Crystal record: WCo2GeSi2 (P4mm)

WCo2GeSi2 was derived from RuCo2GeSi2 (P4mm; itself made from CoSi by substitution) by replacing Ru by W.

How was it computed?
Structure relaxed by r2SCAN in our DFT code. Also run on that structure: LDA+SOC (VASP). Relaxed separately: the hybrid HISS (our DFT code) and PBEsol (our DFT code).

Computing times, on virtual CPUs of a shared AMD EPYC server
Method | k-points | One run
r2SCAN (our DFT code) | 14×14×5 | 83 s on 1 CPU
PBEsol (our DFT code) | 14×14×5 | 58 s on 1 CPU
LDA+SOC (VASP) | 14×14×5 | not given
r2SCAN (our DFT code, second run) | 14×14×5 | 44 s on 1 CPU
HISS (our DFT code) | 11×11×4 | 66 s on 4 CPUs
PBEsol+DMFT (w2dynamics) | 18×18×6 | not given
One run is the wall time to compute the 6-atom cell from scratch, at fixed geometry with those k-points, plus any analysis of its bands, orbitals and charges, which differs between methods. DMFT's k-points and times are for primitive cells, which can have fewer atoms, and one run covers its bands and all the iterations of its loop.

A machine-learned potential finds that this structure, once disturbed, distorts and gains at least 16 meV per atom. The properties listed below are for a state with no moment on Co. HISS tends to make a metal's bands too wide and its moments too large, so a GGA is often nearer to measurement. HISS is a doubly range-separated hybrid on PBE, with exact exchange only at middle range. The density of states is a broadened average over interpolated bands, and can be 20% or more from the value at the Fermi level itself.

Where are the atoms?
The crystal is tetragonal (P4mm). Its primitive cell in extended XYZ format, in Å:
6
Lattice="2.8946 0 0 0 2.8946 0 0 0 8.6386" pbc="T T T"
Si 1.447 1.447 7.242
Si 1.447 1.447 1.195
Co 0 0 8.55
Co 0 0 5.975
Ge 1.447 1.447 4.525
W 0 0 2.749

What is known of its stability?
At 0 K, r2SCAN finds no imaginary vibration at the zone centre, though PBEsol finds it unstable against strain. In r2SCAN it is unstable against its elements.

What does the calculation predict?
Method | Formation energy (eV/atom) | Volume per atom (Å³) | Density of states at E_F (states/eV per atom) | Highest phonon at Γ (cm⁻¹)
r2SCAN | 0.051 | 12.06 | 0.60 | 386
HISS | n/a | 11.72 | 0.35 | n/a
PBEsol | −0.176 | 12.04 | 0.65 | 383
LDA+SOC | n/a | n/a | 0.67 | n/a

It has no band gap in r2SCAN, and the states at the Fermi level are mainly Co d and W d. It has none in HISS either. Dynamical mean-field theory (PBEsol+DMFT in w2dynamics; U = 7.3 eV and J = 0.88 eV on Co d) describes the paramagnet at 600 K. Such results depend on U and J. The paramagnet is a Fermi liquid. It has a mass enhancement of 1.2 and no large unscreened d moment.